Relaxed structures: RhPdZnAl

Films of RhPdZnAl with (110) faces were cut to different thicknesses. Each has the bulk's composition, and bare surfaces. The in-plane lattice was held at the bulk's, and all atoms relaxed.

RhPdZnAl (P4mm), relaxed in PBEsol:
{"group": "P4mm", "cell": {"a": 3.015, "c": 5.919}, "sites": [["Al", "1b", 0.5, 0.5, 0.2298], ["Pd", "1a", 0, 0, 0.4861], ["Rh", "1a", 0, 0, 0.9962], ["Zn", "1b", 0.5, 0.5, 0.7443]]}

The (110) surface of RhPdZnAl (P4mm), 4.3 Å film, relaxed in r2SCAN:
8
Lattice="5.9567 0 0 0 4.2728 0 0 0 15.132" pbc="T T F"
Zn 1.504 0 6.43
Al 4.613 0 6.489
Rh 0.015 2.136 6.57
Pd 3.063 2.136 6.585
Pd 3.063 0 8.547
Rh 0.015 0 8.562
Al 4.613 2.136 8.643
Zn 1.504 2.136 8.702

The (110) surface of RhPdZnAl (P4mm), 4.3 Å film, relaxed in PBEsol:
8
Lattice="5.9189 0 0 0 4.2638 0 0 0 15.132" pbc="T T F"
Zn 1.499 0 6.413
Al 4.576 0 6.468
Rh 0.02 2.132 6.588
Pd 3.042 2.132 6.598
Rh 0.02 0 8.544
Pd 3.042 0 8.534
Zn 1.499 2.132 8.719
Al 4.576 2.132 8.664

The (110) surface of RhPdZnAl (P4mm), 6.4 Å film, relaxed in r2SCAN:
12
Lattice="5.9567 0 0 0 4.2728 0 0 0 17.264" pbc="T T F"
Zn 1.508 0 6.426
Al 4.605 0 6.487
Rh 0.012 2.136 6.586
Pd 3.072 2.136 6.595
Rh 0.03 0 8.632
Pd 3.048 0 8.632
Zn 1.509 2.136 8.632
Al 4.607 2.136 8.632
Rh 0.012 2.136 10.678
Pd 3.072 2.136 10.669
Zn 1.508 0 10.838
Al 4.605 0 10.777

The (110) surface of RhPdZnAl (P4mm), 6.4 Å film, relaxed in PBEsol:
12
Lattice="5.9189 0 0 0 4.2638 0 0 0 17.264" pbc="T T F"
Zn 1.502 0 6.424
Al 4.571 0 6.477
Rh 0.018 2.132 6.595
Pd 3.05 2.132 6.6
Rh 0.03 0 8.632
Pd 3.025 0 8.632
Zn 1.504 2.132 8.632
Al 4.569 2.132 8.632
Rh 0.018 2.132 10.669
Pd 3.05 2.132 10.664
Zn 1.502 0 10.84
Al 4.571 0 10.787

The (110) surface of RhPdZnAl (P4mm), 8.5 Å film, relaxed in r2SCAN:
16
Lattice="5.9567 0 0 0 4.2728 0 0 0 19.396" pbc="T T F"
Zn 1.508 0 6.418
Al 4.605 0 6.461
Rh 0.016 2.136 6.587
Pd 3.08 2.136 6.582
Zn 1.518 2.136 8.631
Al 4.594 2.136 8.629
Rh 0.018 0 8.656
Pd 3.052 0 8.651
Rh 0.018 2.136 10.74
Pd 3.052 2.136 10.745
Zn 1.518 0 10.765
Al 4.594 0 10.767
Rh 0.016 0 12.809
Pd 3.08 0 12.814
Al 4.605 2.136 12.935
Zn 1.508 2.136 12.978

The (110) surface of RhPdZnAl (P4mm), 8.5 Å film, relaxed in PBEsol:
16
Lattice="5.9189 0 0 0 4.2638 0 0 0 19.396" pbc="T T F"
Zn 1.502 0 6.41
Al 4.571 0 6.449
Rh 0.022 2.132 6.602
Pd 3.057 2.132 6.596
Pd 3.029 0 8.646
Zn 1.512 2.132 8.642
Al 4.559 2.132 8.639
Rh 0.022 0 8.652
Rh 0.022 2.132 10.744
Zn 1.512 0 10.754
Al 4.559 0 10.757
Pd 3.029 2.132 10.75
Rh 0.022 0 12.794
Pd 3.057 0 12.8
Al 4.571 2.132 12.947
Zn 1.502 2.132 12.986

The (110) surface of RhPdZnAl (P4mm), 10.7 Å film, relaxed in r2SCAN:
20
Lattice="5.9567 0 0 0 4.2728 0 0 0 21.528" pbc="T T F"
Zn 1.506 0 6.406
Al 4.605 0 6.449
Rh 0.012 2.136 6.588
Pd 3.077 2.136 6.592
Pd 3.056 0 8.648
Zn 1.514 2.136 8.629
Al 4.601 2.136 8.624
Rh 0.021 0 8.656
Zn 1.518 0 10.764
Al 4.596 0 10.764
Rh 0.018 2.136 10.764
Pd 3.06 2.136 10.764
Rh 0.021 0 12.872
Pd 3.056 0 12.88
Zn 1.514 2.136 12.899
Al 4.601 2.136 12.904
Rh 0.012 2.136 14.94
Pd 3.077 2.136 14.936
Zn 1.506 0 15.122
Al 4.605 0 15.079

The (110) surface of RhPdZnAl (P4mm), 10.7 Å film, relaxed in PBEsol:
20
Lattice="5.9189 0 0 0 4.2638 0 0 0 21.528" pbc="T T F"
Zn 1.501 0 6.404
Al 4.572 0 6.442
Rh 0.018 2.132 6.604
Pd 3.055 2.132 6.605
Pd 3.034 0 8.649
Zn 1.508 2.132 8.639
Al 4.565 2.132 8.633
Rh 0.025 0 8.658
Zn 1.511 0 10.764
Al 4.563 0 10.764
Rh 0.022 2.132 10.764
Pd 3.037 2.132 10.764
Rh 0.025 0 12.87
Pd 3.034 0 12.879
Zn 1.508 2.132 12.889
Al 4.565 2.132 12.895
Rh 0.018 2.132 14.924
Pd 3.055 2.132 14.923
Zn 1.501 0 15.124
Al 4.572 0 15.086
